Relaxed structures: MgLa2HfO6

In MgLa2HfO6, every La atom was replaced by Sc, Y or Lu. Each began in the structure of MgLa2HfO6, and the atoms and the lattice relaxed within its symmetry.

MgLa2HfO6 (R-3), relaxed in r2SCAN+D3(BJ)-ATM:
{"group": "R-3", "cell": {"a": 5.72, "c": 13.737}, "sites": [["Hf", "3b", 0, 0, 0.5], ["La", "6c", 0, 0, 0.2481], ["Mg", "3a", 0, 0, 0], ["O", "18f", 0.0004, 0.4147, 0.2499]]}

MgSc2HfO6 (R-3), relaxed in r2SCAN+D3(BJ)-ATM:
{"group": "R-3", "cell": {"a": 5.386, "c": 14.281}, "sites": [["Hf", "3b", 0, 0, 0.5], ["Mg", "3a", 0, 0, 0], ["O", "18f", 0.0213, 0.7093, 0.0936], ["Sc", "6c", 0, 0, 0.2009]]}

MgY2HfO6 (R-3), relaxed in PBEsol:
{"group": "R-3", "cell": {"a": 5.585, "c": 13.868}, "sites": [["Hf", "3b", 0, 0, 0.5], ["Mg", "3a", 0, 0, 0], ["O", "18f", 0.0152, 0.6174, 0.7575], ["Y", "6c", 0, 0, 0.2194]]}

MgY2HfO6 (R-3), relaxed in r2SCAN+D3(BJ)-ATM:
{"group": "R-3", "cell": {"a": 5.595, "c": 13.713}, "sites": [["Hf", "3b", 0, 0, 0.5], ["Mg", "3a", 0, 0, 0], ["O", "18f", 0.0137, 0.6152, 0.7563], ["Y", "6c", 0, 0, 0.2234]]}

MgLu2HfO6 (R-3), relaxed in PBEsol:
{"group": "R-3", "cell": {"a": 5.528, "c": 14.129}, "sites": [["Hf", "3b", 0, 0, 0.5], ["Lu", "6c", 0, 0, 0.2109], ["Mg", "3a", 0, 0, 0], ["O", "18f", 0.0181, 0.3919, 0.759]]}

MgLu2HfO6 (R-3), relaxed in r2SCAN+D3(BJ)-ATM:
{"group": "R-3", "cell": {"a": 5.536, "c": 13.981}, "sites": [["Hf", "3b", 0, 0, 0.5], ["Lu", "6c", 0, 0, 0.2132], ["Mg", "3a", 0, 0, 0], ["O", "18f", 0.0176, 0.3924, 0.7582]]}

MgLu2HfO6 (R-3), held on the lattice of MgLa2HfO6, relaxed in r2SCAN:
{"group": "R-3", "cell": {"a": 5.732, "c": 13.78}, "sites": [["Hf", "3b", 0, 0, 0.5], ["Lu", "6c", 0, 0, 0.2122], ["Mg", "3a", 0, 0, 0], ["O", "18f", 0.0163, 0.6271, 0.7596]]}

MgLu2HfO6 (R-3), held on the lattice of MgLa2HfO6, relaxed in PBEsol:
{"group": "R-3", "cell": {"a": 5.712, "c": 13.683}, "sites": [["Hf", "3b", 0, 0, 0.5], ["Lu", "6c", 0, 0, 0.2124], ["Mg", "3a", 0, 0, 0], ["O", "18f", 0.0166, 0.6277, 0.7595]]}

MgLu2HfO6 (R-3), held on the lattice of MgLa2HfO6, relaxed in r2SCAN+D3(BJ)-ATM:
{"group": "R-3", "cell": {"a": 5.72, "c": 13.737}, "sites": [["Hf", "3b", 0, 0, 0.5], ["Lu", "6c", 0, 0, 0.2127], ["Mg", "3a", 0, 0, 0], ["O", "18f", 0.0163, 0.627, 0.7593]]}
